Relaxed structures: In2Ge2O7

Hydrostatic pressure was applied to In2Ge2O7. The atoms and the lattice relaxed at each pressure.

In2Ge2O7 (Fd-3m), relaxed in RPBE (GPAW):
{"group": "Fd-3m", "origin": 2, "cell": {"a": 9.948}, "sites": [["Ge", "16d", 0, 0, 0.5], ["In", "16c", 0, 0, 0], ["O", "8a", 0.125, 0.125, 0.125], ["O", "48f", 0.0795, 0.375, 0.875]]}

In2Ge2O7 (Fd-3m), relaxed in revPBE+D3(BJ) (CP2K):
{"group": "Fd-3m", "origin": 2, "cell": {"a": 9.842}, "sites": [["Ge", "16d", 0, 0, 0.5], ["In", "16c", 0, 0, 0], ["O", "8a", 0.125, 0.125, 0.125], ["O", "48f", 0.0795, 0.375, 0.875]]}

In2Ge2O7 (Fd-3m), at 1.5 GPa, relaxed in PBEsol (VASP):
{"group": "Fd-3m", "origin": 2, "cell": {"a": 9.743}, "sites": [["Ge", "16d", 0, 0, 0.5], ["In", "16c", 0, 0, 0], ["O", "8a", 0.125, 0.125, 0.125], ["O", "48f", 0.0796, 0.375, 0.875]]}

In2Ge2O7 (Fd-3m), at 1.5 GPa, relaxed in revPBE+D3(BJ) (CP2K):
{"group": "Fd-3m", "origin": 2, "cell": {"a": 9.817}, "sites": [["Ge", "16d", 0, 0, 0.5], ["In", "16c", 0, 0, 0], ["O", "8a", 0.125, 0.125, 0.125], ["O", "48f", 0.0796, 0.375, 0.875]]}

In2Ge2O7 (Fd-3m), at 3 GPa, relaxed in PBEsol (VASP):
{"group": "Fd-3m", "origin": 2, "cell": {"a": 9.721}, "sites": [["Ge", "16d", 0, 0, 0.5], ["In", "16c", 0, 0, 0], ["O", "8a", 0.125, 0.125, 0.125], ["O", "48f", 0.0796, 0.375, 0.875]]}

In2Ge2O7 (Fd-3m), at 3 GPa, relaxed in revPBE+D3(BJ) (CP2K):
{"group": "Fd-3m", "origin": 2, "cell": {"a": 9.793}, "sites": [["Ge", "16d", 0, 0, 0.5], ["In", "16c", 0, 0, 0], ["O", "8a", 0.125, 0.125, 0.125], ["O", "48f", 0.0796, 0.375, 0.875]]}

In2Ge2O7 (Fd-3m), at 4.5 GPa, relaxed in PBEsol (VASP):
{"group": "Fd-3m", "origin": 2, "cell": {"a": 9.7}, "sites": [["Ge", "16d", 0, 0, 0.5], ["In", "16c", 0, 0, 0], ["O", "8a", 0.125, 0.125, 0.125], ["O", "48f", 0.0797, 0.375, 0.875]]}

In2Ge2O7 (Fd-3m), at 4.5 GPa, relaxed in RPBE (GPAW):
{"group": "Fd-3m", "origin": 2, "cell": {"a": 9.872}, "sites": [["Ge", "16d", 0, 0, 0.5], ["In", "16c", 0, 0, 0], ["O", "8a", 0.125, 0.125, 0.125], ["O", "48f", 0.0798, 0.375, 0.875]]}

In2Ge2O7 (Fd-3m), at 4.5 GPa, relaxed in revPBE+D3(BJ) (CP2K):
{"group": "Fd-3m", "origin": 2, "cell": {"a": 9.77}, "sites": [["Ge", "16d", 0, 0, 0.5], ["In", "16c", 0, 0, 0], ["O", "8a", 0.125, 0.125, 0.125], ["O", "48f", 0.0797, 0.375, 0.875]]}
